Relaxed structures: VMn5Ga4

Films of VMn5Ga4 with (110) faces were cut to different thicknesses. Each has the bulk's composition, and bare surfaces. The in-plane lattice was held at the bulk's, and all atoms relaxed.

The (110) surface of VMn5Ga4 (P4/mmm), 4.0 Å film, spin-polarized, relaxed in PBEsol (doubtful):
20
Lattice="15.4261 0 0 0 4.0004 0 0 0 15.0002" pbc="T T F"
Ga 2.714 2 6.009
Ga 12.712 2 6.009
V 0 2 6.402
Mn 4.149 0 6.55
Mn 11.277 0 6.55
Ga 5.898 2 6.49
Ga 9.528 2 6.49
Mn 7.713 0 6.588
Mn 1.402 0 6.676
Mn 14.024 0 6.676
Mn 1.402 2 8.324
Mn 14.024 2 8.324
Mn 7.713 2 8.412
Ga 5.898 0 8.51
Ga 9.528 0 8.51
Mn 4.149 2 8.45
Mn 11.277 2 8.45
V 0 0 8.599
Ga 2.714 0 8.991
Ga 12.712 0 8.991

The (110) surface of VMn5Ga4 (P4/mmm), 6.0 Å film, spin-polarized, relaxed in PBEsol (doubtful):
30
Lattice="15.4261 0 0 0 4.0004 0 0 0 17.0003" pbc="T T F"
Ga 2.828 2 6.15
Ga 12.598 2 6.15
V 0 2 6.374
Ga 6.052 2 6.382
Ga 9.374 2 6.382
Mn 1.384 0 6.511
Mn 4.403 0 6.52
Mn 11.023 0 6.52
Mn 14.042 0 6.511
Mn 7.713 0 6.589
V 0 0 8.5
Ga 2.84 0 8.5
Ga 6.029 0 8.5
Ga 9.397 0 8.5
Ga 12.586 0 8.5
Mn 1.329 2 8.5
Mn 4.371 2 8.5
Mn 7.713 2 8.5
Mn 11.055 2 8.5
Mn 14.097 2 8.5
Mn 7.713 0 10.411
Mn 1.384 0 10.49
Mn 4.403 0 10.48
Mn 11.023 0 10.48
Mn 14.042 0 10.49
V 0 2 10.626
Ga 6.052 2 10.619
Ga 9.374 2 10.619
Ga 2.828 2 10.85
Ga 12.598 2 10.85

The (110) surface of VMn5Ga4 (P4/mmm), 8.0 Å film, spin-polarized, relaxed in PBEsol (doubtful):
40
Lattice="15.4261 0 0 0 4.0004 0 0 0 19.0005" pbc="T T F"
Ga 2.858 2 6.118
Ga 12.568 2 6.118
V 0 2 6.355
Ga 6.07 2 6.415
Ga 9.357 2 6.415
Mn 1.404 0 6.513
Mn 14.023 0 6.513
Mn 4.406 0 6.555
Mn 11.02 0 6.555
Mn 7.713 0 6.671
Mn 1.327 2 8.396
Mn 14.099 2 8.396
V 0 0 8.466
Ga 2.816 0 8.518
Ga 6.014 0 8.513
Ga 9.412 0 8.513
Ga 12.61 0 8.518
Mn 4.361 2 8.493
Mn 11.065 2 8.493
Mn 7.713 2 8.579
Mn 7.713 0 10.422
Mn 4.361 0 10.507
Mn 11.065 0 10.507
V 0 2 10.534
Ga 2.816 2 10.483
Ga 6.014 2 10.488
Ga 9.412 2 10.488
Ga 12.61 2 10.483
Mn 1.327 0 10.605
Mn 14.099 0 10.605
Mn 7.713 2 12.33
Mn 4.406 2 12.445
Mn 11.02 2 12.445
Mn 1.404 2 12.487
Mn 14.023 2 12.487
V 0 0 12.645
Ga 6.07 0 12.585
Ga 9.357 0 12.585
Ga 2.858 0 12.882
Ga 12.568 0 12.882
